Crystal record: Mg2Cd2SeTe3 (Cm)

The starting structure is that of CdTe (P6_3mc), with 1/2 of the Cd replaced by Mg and 1/4 of the Te replaced by Se in one ordered arrangement.

r2SCAN: meta-GGA DFT (VASP), gave the structure
PBEsol: plane-wave DFT (VASP), relaxed for itself
PET-OMAD-S: machine-learned potential, relaxed for itself

Computing times, on virtual CPUs of a shared Intel Xeon server
Method | k-points | One run
r2SCAN (VASP) | 6×4×6 | not given
r2SCAN (GPAW) | 6×4×6 | 14 min on 8 CPUs
PBEsol (VASP) | 6×4×6 | not given
mBJ (VASP) | 6×4×6 | not given
PET-OMAD-S | n/a | under 1 s on 1 CPU
One run is the wall time to compute the 8-atom cell from scratch, at fixed geometry with those k-points, plus any analysis of its bands, orbitals and charges, which differs between methods.

The crystal is monoclinic (Cm). Its primitive cell in extended XYZ format, in Å:
8
Lattice="0 4.5219 0 -3.6399 0 6.914 8.3522 -2.2609 -0.0005" pbc="T T T"
Mg 7.57 0 1.198
Mg 2.071 0 3.984
Se 6.387 2.261 1.862
Cd 3.967 2.261 0.667
Cd -2.386 0 4.531
Te 1.752 2.261 2.426
Te 0.094 0 5.912
Te 4.48 0 5.345

Cd has 1 Se at 2.70 and 3 Te at 2.82 to 2.84 Å.

At 0 K, PBEsol finds no imaginary vibration at the zone centre.

Property | r2SCAN | PBEsol | PET-OMAD-S
Formation energy (eV/atom) | −0.869 | −0.657 | −0.660
Bulk modulus (GPa) | n/a | 40 | 39
Shear modulus (GPa) | n/a | 13 | 12